Relaxed structures: Pb3HfTi2O9

In Pb3HfTi2O9, every Pb atom was replaced by Ge or Sn. Each began in the structure of Pb3HfTi2O9, and the atoms and the lattice relaxed within its symmetry.

Sn3HfTi2O9 (P4mm), held on the lattice of Pb3HfTi2O9, relaxed in PBE (doubtful):
{"group": "P4mm", "cell": {"a": 3.916, "c": 13.992}, "sites": [["Hf", "1b", 0.5, 0.5, 0.2032], ["O", "1b", 0.5, 0.5, 0.3383], ["O", "1b", 0.5, 0.5, 0.6568], ["O", "1b", 0.5, 0.5, 0.9818], ["O", "2c", 0, 0.5, 0.1519], ["O", "2c", 0, 0.5, 0.498], ["O", "2c", 0, 0.5, 0.822], ["Sn", "1a", 0, 0, 0.0503], ["Sn", "1a", 0, 0, 0.4007], ["Sn", "1a", 0, 0, 0.7231], ["Ti", "1b", 0.5, 0.5, 0.5336], ["Ti", "1b", 0.5, 0.5, 0.8587]]}
